V2Zn3HgGa2 (Fmmm)

This crystal was derived from VZn2Ga (P4/mmm) by replacing 25% of the Zn by Hg in an ordered pattern.

Method
r2SCAN: meta-GGA DFT (our DFT code), gave the structure
HSE06: hybrid DFT (our DFT code), relaxed for itself
PBEsol: plane-wave DFT (our DFT code), relaxed for itself
PET-OMat-S: machine-learned potential, relaxed for itself

Computing times, on virtual CPUs of a shared AMD EPYC server
Method | k-points | One run
r2SCAN (our DFT code) | 9×9×9 | 82 s on 1 CPU
r2SCAN (VASP) | 9×9×9 | not given
PBEsol (our DFT code) | 9×9×9 | 60 s on 1 CPU
r2SCAN+SOC (our DFT code) | 9×9×9 | 84 s on 4 CPUs
HSE06 (our DFT code) | 7×7×7 | 60 s on 6 CPUs
PET-OMat-S | n/a | under 1 s on 1 CPU
PBEsol+DMFT (w2dynamics) | 8×8×8 | not given
One run is the wall time to compute the 8-atom cell from scratch, at fixed geometry with those k-points, plus any analysis of its bands, orbitals and charges, which differs between methods. DMFT's k-points and times are for primitive cells, which can have fewer atoms, and one run covers its bands and all the iterations of its loop.

HSE06 tends to make a metal's bands too wide and its moments too large, so a GGA is often nearer to measurement. The density of states is a broadened average over interpolated bands, and can be 20% or more from the value at the Fermi level itself.

Properties
Property | Method and value
Formation energy (eV/atom) | r2SCAN gives −0.022, HSE06 gives −0.041, PBEsol gives −0.044, PET-OMat-S gives 0.002
Volume per atom (Å³) | r2SCAN gives 14.73, HSE06 gives 14.88, PBEsol gives 14.49, PET-OMat-S gives 15.35
Bulk modulus (GPa) | r2SCAN gives 129, HSE06 gives 124, PBEsol gives 132, PET-OMat-S gives 107
Density of states within 0.4 eV of E_F (states/eV per atom) | r2SCAN gives 0.38, HSE06 gives 0.25, PBEsol gives 0.52
Shear modulus (GPa) | r2SCAN gives 71, HSE06 gives 68, PBEsol gives 72, PET-OMat-S gives 51
Debye temperature from elasticity (K) | r2SCAN gives 380, HSE06 gives 373, PBEsol gives 381, PET-OMat-S gives 324

It has no band gap in r2SCAN, and the states at the Fermi level are mainly V d. It has none in HSE06 either. Dynamical mean-field theory (PBEsol+DMFT in w2dynamics; U = 4.9 eV and J = 0.64 eV on V d) describes the paramagnet at 600 K. Such results depend on U and J. The paramagnet is a Fermi liquid. It has a mass enhancement of 1.6 and unscreened d moments of up to 0.7 μB.

Stability
At 0 K, PBEsol finds no imaginary vibration at the zone centre. Its r2SCAN energy of mixing from VZn2Ga and VHg2Ga in the P4/mmm structure is +34 meV/atom.

Structure
The crystal is orthorhombic (Fmmm). Its primitive cell in extended XYZ format, in Å:
8
Lattice="-3.8129 3.847 0 -3.8129 -3.847 0 3.8129 0 4.0169" pbc="T T T"
V 0 0 0
V -3.813 0 0
Hg 0 1.924 2.008
Zn 0 -1.924 2.008
Zn 1.906 0 2.008
Zn -1.906 0 2.008
Ga -1.906 -1.924 0
Ga -1.906 1.924 0